Relaxed structures: Sr3RuS6

In Sr3RuS6, every Sr atom was replaced by Ca or Ba. Each began in the structure of Sr3RuS6, and the atoms and the lattice relaxed within its symmetry.

Ca3RuS6 (R-3c), unstable to distortion according to a learned potential, relaxed in PBEsol (VASP):
{"group": "R-3c", "cell": {"a": 10.069, "c": 14.567}, "sites": [["Ca", "18e", 0, 0.3569, 0.75], ["Ru", "6b", 0, 0, 0], ["S", "36f", 0.0135, 0.1948, 0.9024]]}

Ba3RuS6 (R-3c), unstable to distortion according to a learned potential, relaxed in PBEsol (VASP):
{"group": "R-3c", "cell": {"a": 10.704, "c": 16.074}, "sites": [["Ba", "18e", 0, 0.3362, 0.75], ["Ru", "6b", 0, 0, 0], ["S", "36f", 0.0004, 0.1779, 0.5896]]}

Ca3RuS6 (R-3c), held on the lattice of Sr3RuS6, relaxed in r2SCAN (VASP):
{"group": "R-3c", "cell": {"a": 11.617, "c": 11.583}, "sites": [["Ca", "18e", 0, 0.3976, 0.75], ["Ru", "6b", 0, 0, 0], ["S", "36f", 0.0375, 0.1838, 0.8802]]}

Ca3RuS6 (R-3c), held on the lattice of Sr3RuS6, relaxed in PBEsol (VASP):
{"group": "R-3c", "cell": {"a": 11.513, "c": 11.083}, "sites": [["Ca", "18e", 0, 0.4075, 0.75], ["Ru", "6b", 0, 0, 0], ["S", "36f", 0.0422, 0.184, 0.8736]]}
